Relaxed structures: Ti3CN2

One point defect at a time was put into Ti3CN2: C vacancy; N-on-C antisite; Ti vacancy (site 1 of 2). The perfect cell has 30 atoms. Its lattice was held, and the atoms relaxed.

A neutral C vacancy in Ti3CN2 (Immm), 30-atom cell, relaxed in PBEsol (VASP):
{"group": "C2/m", "cell": {"a": 9.926, "b": 9.0, "c": 7.329, "beta": 119.54}, "sites": [["C", "4i", 0.1012, 0.5, 0.4015], ["C", "4i", 0.1986, 0, 0.8013], ["N", "4g", 0, 0.3315, 0], ["N", "8j", 0.0997, 0.1644, 0.3972], ["N", "8j", 0.2022, 0.3342, 0.8024], ["Ti", "2c", 0, 0, 0.5], ["Ti", "4h", 0, 0.3318, 0.5], ["Ti", "4i", 0.0988, 0.5, 0.8993], ["Ti", "4i", 0.2085, 0, 0.3098], ["Ti", "8j", 0.1033, 0.1746, 0.8928], ["Ti", "8j", 0.2012, 0.3337, 0.3004]]}

A neutral N-on-C antisite in Ti3CN2 (Immm), 30-atom cell, relaxed in PBEsol (VASP):
{"group": "C2/m", "cell": {"a": 9.926, "b": 9.0, "c": 7.329, "beta": 119.54}, "sites": [["C", "4i", 0.1003, 0.5, 0.4005], ["C", "4i", 0.1999, 0, 0.8005], ["N", "2a", 0, 0, 0], ["N", "4g", 0, 0.3331, 0], ["N", "8j", 0.0998, 0.1655, 0.3988], ["N", "8j", 0.2004, 0.3335, 0.8011], ["Ti", "2c", 0, 0, 0.5], ["Ti", "4h", 0, 0.335, 0.5], ["Ti", "4i", 0.0991, 0.5, 0.8991], ["Ti", "4i", 0.2022, 0, 0.3014], ["Ti", "8j", 0.1003, 0.1651, 0.8988], ["Ti", "8j", 0.2005, 0.3351, 0.3006]]}

A neutral Ti vacancy (site 1 of 2) in Ti3CN2 (Immm), 30-atom cell, relaxed in PBEsol (VASP):
{"group": "C2/m", "cell": {"a": 9.926, "b": 9.0, "c": 7.329, "beta": 119.54}, "sites": [["C", "2c", 0, 0, 0.5], ["C", "4i", 0.1018, 0.5, 0.9007], ["C", "4i", 0.2019, 0, 0.3072], ["N", "4h", 0, 0.3357, 0.5], ["N", "8j", 0.1039, 0.1721, 0.8952], ["N", "8j", 0.199, 0.3334, 0.2988], ["Ti", "4g", 0, 0.3276, 0], ["Ti", "4i", 0.0964, 0.5, 0.3951], ["Ti", "4i", 0.1963, 0, 0.805], ["Ti", "8j", 0.0971, 0.1645, 0.3951], ["Ti", "8j", 0.209, 0.3381, 0.8038]]}
